Relaxed structures: ThCo9Si2

One point defect at a time was put into ThCo9Si2: Si vacancy; Co vacancy (10-fold site). The perfect cell has 24 atoms. Its lattice was held, and the atoms relaxed.

ThCo9Si2 (I41/amd), spin-polarized, relaxed in r2SCAN:
{"group": "I4_1/amd", "origin": 2, "cell": {"a": 9.63, "c": 6.391}, "sites": [["Co", "4a", 0, 0.25, 0.875], ["Co", "32i", 0.1233, 0.0433, 0.6915], ["Si", "8c", 0, 0, 0], ["Th", "4b", 0, 0.25, 0.375]]}

A neutral Si vacancy in ThCo9Si2 (I41/amd), 24-atom cell, spin-polarized, relaxed in r2SCAN:
{"group": "C2/m", "cell": {"a": 11.558, "b": 9.63, "c": 6.391, "beta": 123.57}, "sites": [["Co", "4i", 0.2431, 0, 0.6187], ["Co", "8j", 0.0402, 0.3743, 0.3493], ["Co", "8j", 0.0441, 0.1195, 0.2421], ["Co", "8j", 0.1207, 0.1894, 0.6714], ["Co", "8j", 0.1277, 0.2891, 0.0662], ["Si", "2b", 0, 0.5, 0], ["Si", "4f", 0.25, 0.25, 0.5], ["Th", "4i", 0.2444, 0.5, 0.8647]]}

A neutral Si vacancy in ThCo9Si2 (I41/amd), 24-atom cell, spin-polarized, relaxed in PBEsol:
{"group": "C2/m", "cell": {"a": 11.421, "b": 9.595, "c": 6.194, "beta": 122.84}, "sites": [["Co", "4i", 0.2485, 0.5, 0.3767], ["Co", "8j", 0.0436, 0.3734, 0.3592], ["Co", "8j", 0.0452, 0.119, 0.2419], ["Co", "8j", 0.1214, 0.1943, 0.6805], ["Co", "8j", 0.1251, 0.2898, 0.0613], ["Si", "2b", 0, 0.5, 0], ["Si", "4f", 0.25, 0.25, 0.5], ["Th", "4i", 0.2468, 0.5, 0.8733]]}

A neutral Co vacancy (10-fold site) in ThCo9Si2 (I41/amd), 24-atom cell, spin-polarized, relaxed in r2SCAN:
23
Lattice="0 0 6.3913 4.8149 4.8149 3.1957 -4.8149 4.8149 3.1957" pbc="T T T"
Co -1.189 2.014 2.008
Co 1.19 1.993 2.039
Co -1.953 3.642 3.632
Co 1.966 3.636 3.64
Si 0 2.364 4.005
Co 0.023 4.833 4.771
Si -2.437 4.807 5.607
Si 2.467 4.803 5.607
Co -1.238 2.834 5.939
Co 1.213 6.792 5.907
Co 1.139 2.785 6.013
Co -1.168 6.808 5.961
Co -4.798 4.819 6.435
Th 0.011 9.551 6.464
Co -2.824 3.632 7.566
Co 2.823 3.647 7.598
Co -2.812 6.004 7.604
Co 2.733 6.047 7.591
Th -0.002 4.814 7.955
Co -1.208 7.62 8.395
Co 1.985 6.013 9.942
Co -1.962 5.981 10.027
Si 0.024 7.289 10.312

A neutral Co vacancy (10-fold site) in ThCo9Si2 (I41/amd), 24-atom cell, spin-polarized, relaxed in PBEsol:
23
Lattice="0 0 6.1936 4.7977 4.7977 3.0968 -4.7977 4.7977 3.0968" pbc="T T T"
Co -1.2 1.978 1.926
Co 1.196 1.954 1.928
Co -0.007 0.016 3.151
Co 1.968 3.61 3.449
Co -1.981 3.593 3.492
Si -0.006 2.4 3.871
Co 0.003 4.801 4.645
Si -2.418 4.755 5.428
Si 2.399 4.801 5.407
Co -1.191 2.817 5.824
Co 1.197 2.807 5.821
Co -1.182 6.767 5.796
Co 1.2 6.758 5.779
Th 0.031 9.525 6.255
Co -2.807 3.603 7.378
Co 2.82 3.606 7.362
Co -2.819 5.997 7.363
Co 2.774 6.022 7.396
Th -0.005 4.809 7.753
Co -1.222 7.627 8.114
Co 1.973 6.028 9.635
Co -1.96 5.992 9.682
Si 0.038 7.26 9.978
